Relaxed structures: CO2

Hydrostatic pressure was applied to CO2. The atoms and the lattice relaxed at each pressure.

CO2 (Pbcn), relaxed in r2SCAN+rVV10 (VASP):
{"group": "Pbcn", "cell": {"a": 4.656, "b": 6.078, "c": 5.591}, "sites": [["C", "4c", 0, 0.3557, 0.75], ["O", "8d", 0.2094, 0.3567, 0.8647]]}

CO2 (Pbcn), at 1.5 GPa, relaxed in LDA (VASP):
{"group": "Pbcn", "cell": {"a": 4.452, "b": 5.8, "c": 5.297}, "sites": [["C", "4c", 0, 0.3574, 0.75], ["O", "8d", 0.2192, 0.3589, 0.871]]}

CO2 (Pbcn), at 1.5 GPa, relaxed in r2SCAN+rVV10 (VASP):
{"group": "Pbcn", "cell": {"a": 4.52, "b": 5.888, "c": 5.458}, "sites": [["C", "4c", 0, 0.358, 0.75], ["O", "8d", 0.2166, 0.3593, 0.8661]]}

CO2 (Pbcn), at 3 GPa, relaxed in LDA (VASP):
{"group": "Pbcn", "cell": {"a": 4.377, "b": 5.681, "c": 5.22}, "sites": [["C", "4c", 0, 0.3589, 0.75], ["O", "8d", 0.2236, 0.3607, 0.8717]]}

CO2 (Pbcn), at 3 GPa, relaxed in r2SCAN+rVV10 (VASP):
{"group": "Pbcn", "cell": {"a": 4.44, "b": 5.766, "c": 5.365}, "sites": [["C", "4c", 0, 0.3595, 0.75], ["O", "8d", 0.221, 0.361, 0.8674]]}

CO2 (Pbcn), at 4.5 GPa, relaxed in r2SCAN+rVV10 (VASP):
{"group": "Pbcn", "cell": {"a": 4.38, "b": 5.676, "c": 5.293}, "sites": [["C", "4c", 0, 0.3605, 0.75], ["O", "8d", 0.2242, 0.3622, 0.8684]]}
